Relaxed structures: GaAl4P4As

One point defect at a time was put into GaAl4P4As: Al vacancy (site 3 of 4); As-on-Ga antisite; Ga-on-As antisite. The perfect cell has 70 atoms. Its lattice was held, and the atoms relaxed.

GaAl4P4As (R3m), relaxed in PBEsol:
{"group": "R3m", "cell": {"a": 3.892, "c": 47.676}, "sites": [["Al", "3a", 0, 0, 0.0016], ["Al", "3a", 0, 0, 0.1991], ["Al", "3a", 0, 0, 0.4009], ["Al", "3a", 0, 0, 0.5983], ["As", "3a", 0, 0, 0.9502], ["Ga", "3a", 0, 0, 0.8], ["P", "3a", 0, 0, 0.1495], ["P", "3a", 0, 0, 0.3512], ["P", "3a", 0, 0, 0.5487], ["P", "3a", 0, 0, 0.7504]]}

A neutral Al vacancy (site 3 of 4) in GaAl4P4As (R3m), 70-atom cell, spin-polarized, relaxed in PBEsol:
{"group": "R3", "cell": {"a": 10.298, "c": 47.676}, "sites": [["Al", "3a", 0, 0, 0.1412], ["Al", "3a", 0, 0, 0.5451], ["Al", "3a", 0, 0, 0.7418], ["Al", "9b", 0.0469, 0.8089, 0.4083], ["Al", "9b", 0.0477, 0.8096, 0.808], ["Al", "9b", 0.0478, 0.809, 0.2116], ["Al", "9b", 0.0543, 0.8103, 0.61], ["Al", "9b", 0.1389, 0.4228, 0.9433], ["Al", "9b", 0.1417, 0.4288, 0.1413], ["Al", "9b", 0.1428, 0.4286, 0.7416], ["Al", "9b", 0.1452, 0.4316, 0.5468], ["As", "3a", 0, 0, 0.1926], ["As", "9b", 0.0471, 0.8102, 0.8594], ["As", "9b", 0.1404, 0.4285, 0.1929], ["Ga", "3a", 0, 0, 0.3426], ["Ga", "9b", 0.0474, 0.8108, 0.0084], ["Ga", "9b", 0.1424, 0.4284, 0.3426], ["P", "3a", 0, 0, 0.3922], ["P", "3a", 0, 0, 0.5944], ["P", "3a", 0, 0, 0.7916], ["P", "3a", 0, 0, 0.9916], ["P", "9b", 0.0464, 0.8086, 0.4582], ["P", "9b", 0.0473, 0.8096, 0.6598], ["P", "9b", 0.0474, 0.8104, 0.0585], ["P", "9b", 0.0483, 0.8093, 0.261], ["P", "9b", 0.1429, 0.4285, 0.7915], ["P", "9b", 0.143, 0.429, 0.993], ["P", "9b", 0.1431, 0.4285, 0.3923], ["P", "9b", 0.1547, 0.4444, 0.5958]]}

A neutral As-on-Ga antisite in GaAl4P4As (R3m), 70-atom cell, relaxed in PBEsol:
{"group": "R3", "cell": {"a": 10.298, "c": 47.676}, "sites": [["Al", "3a", 0, 0, 0.4016], ["Al", "3a", 0, 0, 0.5992], ["Al", "3a", 0, 0, 0.8008], ["Al", "3a", 0, 0, 0.9985], ["Al", "9b", 0.0473, 0.8095, 0.4675], ["Al", "9b", 0.0478, 0.8097, 0.0683], ["Al", "9b", 0.0484, 0.8078, 0.2661], ["Al", "9b", 0.0486, 0.8103, 0.6652], ["Al", "9b", 0.1415, 0.4267, 0.8004], ["Al", "9b", 0.1428, 0.429, 0.5992], ["Al", "9b", 0.1432, 0.4287, 0.9984], ["Al", "9b", 0.1439, 0.4283, 0.4014], ["As", "3a", 0, 0, 0.0498], ["As", "3a", 0, 0, 0.1999], ["As", "9b", 0.0489, 0.8101, 0.7164], ["As", "9b", 0.1431, 0.4287, 0.0497], ["Ga", "9b", 0.0433, 0.8084, 0.8668], ["Ga", "9b", 0.1427, 0.4317, 0.2001], ["P", "3a", 0, 0, 0.252], ["P", "3a", 0, 0, 0.4513], ["P", "3a", 0, 0, 0.6489], ["P", "3a", 0, 0, 0.8505], ["P", "9b", 0.0446, 0.8083, 0.5171], ["P", "9b", 0.047, 0.8093, 0.9163], ["P", "9b", 0.0478, 0.8099, 0.118], ["P", "9b", 0.048, 0.8089, 0.3157], ["P", "9b", 0.132, 0.4137, 0.8498], ["P", "9b", 0.1426, 0.429, 0.2496], ["P", "9b", 0.1427, 0.429, 0.6488], ["P", "9b", 0.1442, 0.4285, 0.451]]}

A neutral Ga-on-As antisite in GaAl4P4As (R3m), 70-atom cell, spin-polarized, relaxed in PBEsol:
{"group": "R3", "cell": {"a": 10.298, "c": 47.676}, "sites": [["Al", "3a", 0, 0, 0.4015], ["Al", "3a", 0, 0, 0.5994], ["Al", "3a", 0, 0, 0.8008], ["Al", "3a", 0, 0, 0.9956], ["Al", "9b", 0.0448, 0.8142, 0.0705], ["Al", "9b", 0.0472, 0.8092, 0.2658], ["Al", "9b", 0.0491, 0.8092, 0.6648], ["Al", "9b", 0.0498, 0.8118, 0.4679], ["Al", "9b", 0.1411, 0.4264, 0.5982], ["Al", "9b", 0.1422, 0.4277, 0.8015], ["Al", "9b", 0.1423, 0.4264, 0.9981], ["Al", "9b", 0.1438, 0.4267, 0.4016], ["As", "9b", 0.0517, 0.8093, 0.7165], ["As", "9b", 0.1436, 0.4235, 0.0497], ["Ga", "3a", 0, 0, 0.0458], ["Ga", "3a", 0, 0, 0.2002], ["Ga", "9b", 0.0473, 0.8094, 0.8667], ["Ga", "9b", 0.1446, 0.4287, 0.2001], ["P", "3a", 0, 0, 0.2497], ["P", "3a", 0, 0, 0.4511], ["P", "3a", 0, 0, 0.6493], ["P", "3a", 0, 0, 0.8504], ["P", "9b", 0.0476, 0.8094, 0.9161], ["P", "9b", 0.0479, 0.8084, 0.1196], ["P", "9b", 0.0483, 0.8101, 0.3156], ["P", "9b", 0.0493, 0.811, 0.5173], ["P", "9b", 0.141, 0.4262, 0.6474], ["P", "9b", 0.1424, 0.4283, 0.8509], ["P", "9b", 0.1427, 0.4287, 0.4512], ["P", "9b", 0.1452, 0.4289, 0.2494]]}
